Relaxed structures: Sn2HgS3

In Sn2HgS3, every Hg atom was replaced by Zn, Cd or Pb. Each began in the structure of Sn2HgS3, and the atoms and the lattice relaxed within its symmetry.

Sn2HgS3 (I4/mmm), relaxed in rVV10 (our DFT code):
{"group": "I4/mmm", "cell": {"a": 4.06, "c": 17.702}, "sites": [["Hg", "2a", 0, 0, 0], ["S", "2b", 0, 0, 0.5], ["S", "4e", 0, 0, 0.1723], ["Sn", "4e", 0, 0, 0.3361]]}

Sn2HgS3 (I4/mmm), relaxed in LDA (GPAW):
{"group": "I4/mmm", "cell": {"a": 3.917, "c": 17.004}, "sites": [["Hg", "2a", 0, 0, 0], ["S", "2b", 0, 0, 0.5], ["S", "4e", 0, 0, 0.1714], ["Sn", "4e", 0, 0, 0.3364]]}

Sn2HgS3 (I4/mmm), relaxed in r2SCAN+rVV10 (our DFT code):
{"group": "I4/mmm", "cell": {"a": 3.968, "c": 17.379}, "sites": [["Hg", "2a", 0, 0, 0], ["S", "2b", 0, 0, 0.5], ["S", "4e", 0, 0, 0.1732], ["Sn", "4e", 0, 0, 0.3363]]}

Sn2HgS3 (I4/mmm), relaxed in SCAN+rVV10 (VASP):
{"group": "I4/mmm", "cell": {"a": 3.968, "c": 17.46}, "sites": [["Hg", "2a", 0, 0, 0], ["S", "2b", 0, 0, 0.5], ["S", "4e", 0, 0, 0.1741], ["Sn", "4e", 0, 0, 0.3361]]}

Sn2ZnS3 (I4/mmm), unstable to distortion according to a learned potential, relaxed in r2SCAN+rVV10 (our DFT code):
{"group": "I4/mmm", "cell": {"a": 4.015, "c": 16.94}, "sites": [["S", "2b", 0, 0, 0.5], ["S", "4e", 0, 0, 0.1353], ["Sn", "4e", 0, 0, 0.3464], ["Zn", "2a", 0, 0, 0]]}

Sn2CdS3 (I4/mmm), relaxed in rVV10 (our DFT code):
{"group": "I4/mmm", "cell": {"a": 4.126, "c": 17.185}, "sites": [["Cd", "2a", 0, 0, 0], ["S", "2b", 0, 0, 0.5], ["S", "4e", 0, 0, 0.1552], ["Sn", "4e", 0, 0, 0.3395]]}

Sn2CdS3 (I4/mmm), relaxed in LDA (GPAW):
{"group": "I4/mmm", "cell": {"a": 3.973, "c": 16.592}, "sites": [["Cd", "2a", 0, 0, 0], ["S", "2b", 0, 0, 0.5], ["S", "4e", 0, 0, 0.157], ["Sn", "4e", 0, 0, 0.3383]]}

Sn2CdS3 (I4/mmm), relaxed in r2SCAN+rVV10 (our DFT code):
{"group": "I4/mmm", "cell": {"a": 4.049, "c": 16.98}, "sites": [["Cd", "2a", 0, 0, 0], ["S", "2b", 0, 0, 0.5], ["S", "4e", 0, 0, 0.1534], ["Sn", "4e", 0, 0, 0.3406]]}

Sn2CdS3 (I4/mmm), relaxed in SCAN+rVV10 (VASP):
{"group": "I4/mmm", "cell": {"a": 4.056, "c": 17.065}, "sites": [["Cd", "2a", 0, 0, 0], ["S", "2b", 0, 0, 0.5], ["S", "4e", 0, 0, 0.1512], ["Sn", "4e", 0, 0, 0.3421]]}

Sn2PbS3 (I4/mmm), relaxed in rVV10 (our DFT code) (doubtful):
{"group": "I4/mmm", "cell": {"a": 4.203, "c": 17.822}, "sites": [["Pb", "2a", 0, 0, 0], ["S", "2b", 0, 0, 0.5], ["S", "4e", 0, 0, 0.1696], ["Sn", "4e", 0, 0, 0.3325]]}

Sn2PbS3 (I4/mmm), relaxed in r2SCAN+rVV10 (our DFT code):
{"group": "I4/mmm", "cell": {"a": 4.129, "c": 17.516}, "sites": [["Pb", "2a", 0, 0, 0], ["S", "2b", 0, 0, 0.5], ["S", "4e", 0, 0, 0.1703], ["Sn", "4e", 0, 0, 0.3323]]}

Sn2PbS3 (I4/mmm), held on the lattice of Sn2HgS3, relaxed in rVV10 (our DFT code):
{"group": "I4/mmm", "cell": {"a": 4.059, "c": 17.704}, "sites": [["Pb", "2a", 0, 0, 0], ["S", "2b", 0, 0, 0.5], ["S", "4e", 0, 0, 0.1698], ["Sn", "4e", 0, 0, 0.333]]}

Sn2PbS3 (I4/mmm), held on the lattice of Sn2HgS3, relaxed in r2SCAN+rVV10 (our DFT code):
{"group": "I4/mmm", "cell": {"a": 3.968, "c": 17.38}, "sites": [["Pb", "2a", 0, 0, 0], ["S", "2b", 0, 0, 0.5], ["S", "4e", 0, 0, 0.1709], ["Sn", "4e", 0, 0, 0.3329]]}
